Relaxed structures: TaRu3Al2

In TaRu3Al2, one Ta atom in 4 was replaced by Zr or Hf. All runs used one cell of 24 atoms, in which the atoms and the lattice relaxed.

TaRu3Al2 (P4/mmm), relaxed in r2SCAN:
{"group": "P4/mmm", "cell": {"a": 3.071, "c": 9.02}, "sites": [["Al", "2g", 0, 0, 0.3435], ["Ru", "1d", 0.5, 0.5, 0.5], ["Ru", "2h", 0.5, 0.5, 0.1707], ["Ta", "1a", 0, 0, 0]]}

TaRu3Al2 (P4/mmm), relaxed in r2SCAN+SOC:
{"group": "P4/mmm", "cell": {"a": 3.07, "c": 9.02}, "sites": [["Al", "2g", 0, 0, 0.3435], ["Ru", "1d", 0.5, 0.5, 0.5], ["Ru", "2h", 0.5, 0.5, 0.1707], ["Ta", "1a", 0, 0, 0]]}

TaRu3Al2 (P4/mmm), relaxed in HSE06:
{"group": "P4/mmm", "cell": {"a": 3.059, "c": 9.009}, "sites": [["Al", "2g", 0, 0, 0.3436], ["Ru", "1d", 0.5, 0.5, 0.5], ["Ru", "2h", 0.5, 0.5, 0.1701], ["Ta", "1a", 0, 0, 0]]}

TaRu3Al2 (P4/mmm), relaxed in HSE12s:
{"group": "P4/mmm", "cell": {"a": 3.051, "c": 8.989}, "sites": [["Al", "2g", 0, 0, 0.3439], ["Ru", "1d", 0.5, 0.5, 0.5], ["Ru", "2h", 0.5, 0.5, 0.1699], ["Ta", "1a", 0, 0, 0]]}

Zr substituting for Ta in TaRu3Al2 (P4/mmm), 1 in 4, relaxed in r2SCAN:
{"group": "I4/mmm", "cell": {"a": 6.162, "c": 18.069}, "sites": [["Al", "4e", 0, 0, 0.1716], ["Al", "4e", 0, 0, 0.3285], ["Al", "8g", 0, 0.5, 0.1715], ["Ru", "8f", 0.25, 0.25, 0.25], ["Ru", "16m", 0.247, 0.247, 0.4136], ["Ta", "2b", 0, 0, 0.5], ["Ta", "4c", 0, 0.5, 0], ["Zr", "2a", 0, 0, 0]]}

Zr substituting for Ta in TaRu3Al2 (P4/mmm), 1 in 4, relaxed in PBEsol:
{"group": "I4/mmm", "cell": {"a": 6.143, "c": 17.986}, "sites": [["Al", "4e", 0, 0, 0.1712], ["Al", "4e", 0, 0, 0.3286], ["Al", "8g", 0, 0.5, 0.1712], ["Ru", "8f", 0.25, 0.25, 0.25], ["Ru", "16m", 0.2472, 0.2472, 0.4136], ["Ta", "2b", 0, 0, 0.5], ["Ta", "4c", 0, 0.5, 0], ["Zr", "2a", 0, 0, 0]]}

Zr substituting for Ta in TaRu3Al2 (P4/mmm), 1 in 4, relaxed in r2SCAN+SOC:
{"group": "I4/mmm", "cell": {"a": 6.161, "c": 18.07}, "sites": [["Al", "4e", 0, 0, 0.1716], ["Al", "4e", 0, 0, 0.3285], ["Al", "8g", 0, 0.5, 0.1715], ["Ru", "8f", 0.25, 0.25, 0.25], ["Ru", "16m", 0.247, 0.247, 0.4135], ["Ta", "2b", 0, 0, 0.5], ["Ta", "4c", 0, 0.5, 0], ["Zr", "2a", 0, 0, 0]]}

Zr substituting for Ta in TaRu3Al2 (P4/mmm), 1 in 4, relaxed in HSE06:
{"group": "I4/mmm", "cell": {"a": 6.139, "c": 18.032}, "sites": [["Al", "4e", 0, 0, 0.1717], ["Al", "4e", 0, 0, 0.3282], ["Al", "8g", 0, 0.5, 0.1717], ["Ru", "8f", 0.25, 0.25, 0.25], ["Ru", "16m", 0.2471, 0.2471, 0.4139], ["Ta", "2b", 0, 0, 0.5], ["Ta", "4c", 0, 0.5, 0], ["Zr", "2a", 0, 0, 0]]}

Hf substituting for Ta in TaRu3Al2 (P4/mmm), 1 in 4, relaxed in r2SCAN:
{"group": "I4/mmm", "cell": {"a": 6.154, "c": 18.064}, "sites": [["Al", "4e", 0, 0, 0.1713], ["Al", "4e", 0, 0, 0.3286], ["Al", "8g", 0, 0.5, 0.1714], ["Hf", "2a", 0, 0, 0], ["Ru", "8f", 0.25, 0.25, 0.25], ["Ru", "16m", 0.2475, 0.2475, 0.4137], ["Ta", "2b", 0, 0, 0.5], ["Ta", "4c", 0, 0.5, 0]]}

Hf substituting for Ta in TaRu3Al2 (P4/mmm), 1 in 4, relaxed in PBEsol:
{"group": "I4/mmm", "cell": {"a": 6.136, "c": 17.985}, "sites": [["Al", "4e", 0, 0, 0.171], ["Al", "4e", 0, 0, 0.3288], ["Al", "8g", 0, 0.5, 0.1711], ["Hf", "2a", 0, 0, 0], ["Ru", "8f", 0.25, 0.25, 0.25], ["Ru", "16m", 0.2475, 0.2475, 0.4136], ["Ta", "2b", 0, 0, 0.5], ["Ta", "4c", 0, 0.5, 0]]}

Hf substituting for Ta in TaRu3Al2 (P4/mmm), 1 in 4, relaxed in r2SCAN+SOC:
{"group": "I4/mmm", "cell": {"a": 6.153, "c": 18.065}, "sites": [["Al", "4e", 0, 0, 0.1713], ["Al", "4e", 0, 0, 0.3286], ["Al", "8g", 0, 0.5, 0.1714], ["Hf", "2a", 0, 0, 0], ["Ru", "8f", 0.25, 0.25, 0.25], ["Ru", "16m", 0.2475, 0.2475, 0.4137], ["Ta", "2b", 0, 0, 0.5], ["Ta", "4c", 0, 0.5, 0]]}

Hf substituting for Ta in TaRu3Al2 (P4/mmm), 1 in 4, relaxed in HSE06:
{"group": "I4/mmm", "cell": {"a": 6.134, "c": 18.03}, "sites": [["Al", "4e", 0, 0, 0.1716], ["Al", "4e", 0, 0, 0.3283], ["Al", "8g", 0, 0.5, 0.1716], ["Hf", "2a", 0, 0, 0], ["Ru", "8f", 0.25, 0.25, 0.25], ["Ru", "16m", 0.2473, 0.2473, 0.414], ["Ta", "2b", 0, 0, 0.5], ["Ta", "4c", 0, 0.5, 0]]}

Hf substituting for Ta in TaRu3Al2 (P4/mmm), 1 in 4, relaxed in HSE12s:
{"group": "I4/mmm", "cell": {"a": 6.119, "c": 17.993}, "sites": [["Al", "4e", 0, 0, 0.1717], ["Al", "4e", 0, 0, 0.3281], ["Al", "8g", 0, 0.5, 0.1718], ["Hf", "2a", 0, 0, 0], ["Ru", "8f", 0.25, 0.25, 0.25], ["Ru", "16m", 0.2473, 0.2473, 0.4141], ["Ta", "2b", 0, 0, 0.5], ["Ta", "4c", 0, 0.5, 0]]}
